Relaxed structures: TaVO5

In TaVO5, one V atom in 4 was replaced by Ge, Ru or Hf. All runs used one cell of 28 atoms, in which the atoms and the lattice relaxed.

TaVO5 (Pnma), relaxed in vdW-DF3-opt1 (Quantum ESPRESSO):
{"group": "Pnma", "cell": {"a": 11.921, "b": 5.561, "c": 6.981}, "sites": [["O", "4a", 0, 0, 0], ["O", "4c", 0.0783, 0.75, 0.6787], ["O", "4c", 0.2041, 0.25, 0.0259], ["O", "8d", 0.1235, 0.0007, 0.3424], ["Ta", "4c", 0.0585, 0.25, 0.1584], ["V", "4c", 0.1548, 0.75, 0.4703]]}

TaVO5 (Pnma), relaxed in LC-ωPBE (our DFT code):
{"group": "Pnma", "cell": {"a": 11.849, "b": 5.521, "c": 6.949}, "sites": [["O", "4a", 0, 0, 0], ["O", "4c", 0.0745, 0.75, 0.6734], ["O", "4c", 0.2059, 0.25, 0.031], ["O", "8d", 0.1242, 0.5037, 0.3426], ["Ta", "4c", 0.0596, 0.25, 0.1558], ["V", "4c", 0.1536, 0.75, 0.4705]]}

Ge substituting for V in TaVO5 (Pnma), 1 in 4, relaxed in r2SCAN (our DFT code):
28
Lattice="0 5.5473 0 -0.0012 0 6.9726 11.889 0 -0.002" pbc="T T T"
O 2.421 1.387 0.189
V 7.793 4.16 0.229
Ta 0.749 1.387 1.067
O 7.42 2.784 1.135
O 7.42 5.537 1.135
O 5.021 1.387 1.284
O 10.957 1.387 2.21
Ta 6.57 1.387 2.398
O 1.427 2.781 2.38
O 1.427 5.54 2.38
O 8.392 1.387 3.278
V 1.84 4.16 3.277
O 5.974 2.789 3.525
O 5.974 5.531 3.525
V 10.051 1.387 3.642
O 3.522 4.16 3.595
O 10.444 -0.001 4.563
O 10.444 2.774 4.563
O 0.962 4.16 4.739
Ta 5.18 4.16 4.695
O 4.469 2.786 5.838
O 6.873 4.16 5.771
Ta 11.173 4.16 5.839
O 4.469 5.535 5.838
Ge 4.112 1.387 6.785
O 9.471 4.16 6.781
O 11.88 0 6.95
O 11.88 2.774 6.95

Ge substituting for V in TaVO5 (Pnma), 1 in 4, relaxed in PBEsol (our DFT code):
28
Lattice="0 5.5488 0 -0.0009 0 6.9826 11.8995 0 -0.0015" pbc="T T T"
O 2.421 1.387 0.196
V 7.797 4.162 0.231
Ta 0.747 1.387 1.073
O 7.431 2.785 1.142
O 7.431 5.538 1.142
O 5.039 1.387 1.286
O 10.988 1.387 2.231
Ta 6.588 1.387 2.4
O 1.435 2.783 2.376
O 1.435 5.541 2.376
O 8.407 1.387 3.267
V 1.837 4.162 3.278
O 5.985 2.792 3.53
O 5.985 5.531 3.53
O 3.518 4.162 3.612
V 10.065 1.387 3.656
O 10.445 0 4.578
O 10.445 2.774 4.578
O 0.942 4.162 4.734
Ta 5.186 4.162 4.693
O 4.472 2.789 5.836
O 6.864 4.162 5.792
Ta 11.182 4.162 5.849
O 4.472 5.534 5.836
Ge 4.119 1.387 6.794
O 9.471 4.162 6.777
O 11.886 0 6.964
O 11.886 2.774 6.964

Ge substituting for V in TaVO5 (Pnma), 1 in 4, relaxed in vdW-DF3-opt1 (Quantum ESPRESSO):
28
Lattice="0 5.559 0 -0.0009 0 6.9808 11.9139 0 -0.0014" pbc="T T T"
O 2.412 1.39 0.175
V 7.813 4.169 0.226
Ta 0.745 1.39 1.078
O 7.434 2.783 1.133
O 7.434 5.556 1.133
O 5.011 1.39 1.308
O 10.967 1.39 2.203
Ta 6.59 1.39 2.392
O 1.425 2.782 2.39
O 1.425 5.556 2.39
O 8.403 1.39 3.29
V 1.85 4.169 3.285
O 5.995 2.798 3.531
O 5.995 5.54 3.531
V 10.07 1.39 3.648
O 3.54 4.169 3.582
O 10.47 2.785 4.564
O 10.47 5.554 4.564
Ta 5.199 4.169 4.692
O 0.982 4.169 4.762
O 4.479 2.797 5.845
O 6.899 4.169 5.768
Ta 11.203 4.169 5.841
O 4.479 5.541 5.845
Ge 4.117 1.39 6.795
O 9.493 4.169 6.793
O 11.898 0 6.964
O 11.898 2.779 6.964

Ru substituting for V in TaVO5 (Pnma), 1 in 4, spin-polarized, relaxed in r2SCAN (our DFT code):
28
Lattice="0 5.5611 0 0.061 0 7.0231 11.8868 0 0.1039" pbc="T T T"
O 11.862 0 0.116
O 11.862 2.781 0.116
O 2.412 1.39 0.198
V 7.734 4.171 0.244
O 7.351 0.01 1.142
Ta 0.74 1.39 1.092
O 7.351 2.77 1.142
O 4.935 1.39 1.506
O 11.027 1.39 2.392
O 1.479 2.79 2.398
O 1.479 5.551 2.398
Ta 6.768 1.39 2.519
V 1.868 4.171 3.288
O 8.45 1.39 3.401
O 6.027 0.002 3.585
O 6.027 2.778 3.585
O 3.57 4.171 3.602
V 10.145 1.39 3.841
Ta 5.242 4.171 4.62
O 10.499 0.006 4.727
O 10.499 2.774 4.727
O 0.986 4.171 4.766
O 4.445 2.833 5.881
O 6.865 4.171 5.852
O 4.445 5.508 5.881
Ta 11.268 4.171 6.042
Ru 4.285 1.39 6.927
O 9.472 4.171 6.871

Ru substituting for V in TaVO5 (Pnma), 1 in 4, spin-polarized, relaxed in PBEsol (our DFT code):
28
Lattice="0 5.5701 0 0.0031 0 7.0141 11.9321 0 0.0052" pbc="T T T"
O 11.907 2.788 0.029
O 11.907 5.567 0.029
O 2.386 1.393 0.217
V 7.803 4.178 0.201
Ta 0.678 1.393 1.134
O 7.452 2.786 1.111
O 7.452 5.569 1.111
O 5.063 1.393 1.322
O 11.013 1.393 2.287
Ta 6.742 1.393 2.418
O 1.447 2.791 2.41
O 1.447 5.564 2.41
O 8.44 1.393 3.342
V 1.835 4.178 3.3
O 6.008 2.786 3.501
O 6.008 5.569 3.501
O 3.53 4.178 3.624
V 10.124 1.393 3.749
O 10.497 0.006 4.63
O 10.497 2.779 4.63
Ta 5.268 4.178 4.564
O 0.94 4.178 4.771
O 4.443 2.836 5.826
O 6.826 4.178 5.814
O 4.443 5.52 5.826
Ta 11.254 4.178 5.932
Ru 4.143 1.393 6.812
O 9.469 4.178 6.76

Ru substituting for V in TaVO5 (Pnma), 1 in 4, spin-polarized, relaxed in HSE06 (our DFT code):
28
Lattice="0 5.5453 0 0.0667 0 7.0115 11.8669 0 0.1134" pbc="T T T"
O 11.842 2.773 0.127
O 11.842 5.545 0.127
O 2.417 1.386 0.212
V 7.717 4.159 0.25
O 7.346 0.002 1.144
Ta 0.752 1.386 1.083
O 7.346 2.771 1.144
O 4.939 1.386 1.487
O 11.035 1.386 2.423
O 1.487 2.794 2.394
O 1.487 5.524 2.394
Ta 6.767 1.386 2.529
V 1.864 4.159 3.282
O 8.45 1.386 3.387
O 6.021 0.001 3.583
O 6.021 2.771 3.583
O 3.555 4.159 3.613
V 10.137 1.386 3.846
Ta 5.226 4.159 4.621
O 10.475 0.017 4.732
O 10.475 2.756 4.732
O 0.965 4.159 4.738
O 4.433 2.818 5.868
O 6.847 4.159 5.866
O 4.433 5.5 5.868
Ta 11.247 4.159 6.046
Ru 4.294 1.386 6.917
O 9.45 4.159 6.854

Ru substituting for V in TaVO5 (Pnma), 1 in 4, spin-polarized, relaxed in LC-ωPBE (our DFT code):
28
Lattice="0 5.5329 0 0.0974 0 6.9807 11.8407 0 0.1653" pbc="T T T"
O 11.82 -0.001 0.175
O 2.429 1.383 0.186
O 11.82 2.767 0.175
V 7.675 4.15 0.269
Ta 0.786 1.383 1.048
O 7.277 0.003 1.144
O 7.277 2.763 1.144
O 4.876 1.383 1.55
O 1.513 2.795 2.371
O 1.513 5.504 2.371
O 11.058 1.383 2.483
Ta 6.775 1.383 2.566
V 1.873 4.15 3.26
O 8.454 1.383 3.378
O 6.023 0.003 3.604
O 6.023 2.764 3.604
O 3.565 4.15 3.621
V 10.143 1.383 3.877
Ta 5.209 4.15 4.625
O 0.961 4.15 4.693
O 10.461 0.024 4.764
O 10.461 2.743 4.764
O 6.89 4.15 5.847
O 4.471 2.822 5.9
O 4.471 5.477 5.9
Ta 11.232 4.15 6.084
Ru 4.363 1.383 6.936
O 9.455 4.15 6.89

Hf substituting for V in TaVO5 (Pnma), 1 in 4, spin-polarized, relaxed in r2SCAN (our DFT code):
28
Lattice="0 5.6051 0 -0.0627 0 7.0406 12.0351 0 -0.1072" pbc="T T T"
O 11.941 2.814 -0.037
O 11.941 5.594 -0.037
V 7.918 4.204 0.12
O 2.26 1.401 0.334
O 7.649 2.824 1.097
O 7.649 5.583 1.097
Ta 0.582 1.401 1.173
O 5.274 1.401 1.242
O 10.936 1.401 2.163
Ta 6.818 1.401 2.323
O 1.278 2.822 2.508
O 1.278 5.585 2.508
V 1.782 4.204 3.348
O 8.51 1.401 3.411
O 6.115 2.814 3.43
O 3.521 4.204 3.432
O 6.115 5.594 3.43
V 10.185 1.401 3.678
O 10.649 0 4.532
O 10.649 2.803 4.532
Ta 5.211 4.204 4.5
O 1.007 4.204 4.896
O 4.416 2.869 5.612
O 4.416 5.538 5.612
O 6.796 4.204 5.831
Ta 11.305 4.204 5.818
O 9.481 4.204 6.596
Hf 4.029 1.401 6.771

Hf substituting for V in TaVO5 (Pnma), 1 in 4, spin-polarized, relaxed in PBEsol (our DFT code) (doubtful):
28
Lattice="0 5.5982 0 -0.0586 0 7.0586 12.0543 0 -0.1004" pbc="T T T"
O 11.961 2.81 -0.025
O 11.961 5.587 -0.025
V 7.923 4.199 0.126
O 2.266 1.4 0.314
O 7.644 2.818 1.083
O 7.644 5.58 1.083
Ta 0.602 1.4 1.178
O 5.277 1.4 1.246
O 11.001 1.4 2.208
Ta 6.808 1.4 2.35
O 1.312 2.818 2.495
O 1.312 5.579 2.495
O 8.534 1.4 3.375
O 6.121 2.81 3.438
V 1.793 4.199 3.36
O 6.121 5.587 3.438
O 3.519 4.199 3.487
V 10.201 1.4 3.7
Ta 5.258 4.199 4.521
O 10.638 0.001 4.571
O 10.638 2.799 4.571
O 0.972 4.199 4.886
O 4.432 2.873 5.64
O 4.432 5.524 5.64
O 6.816 4.199 5.829
Ta 11.313 4.199 5.85
O 9.503 4.199 6.635
Hf 4.047 1.4 6.785
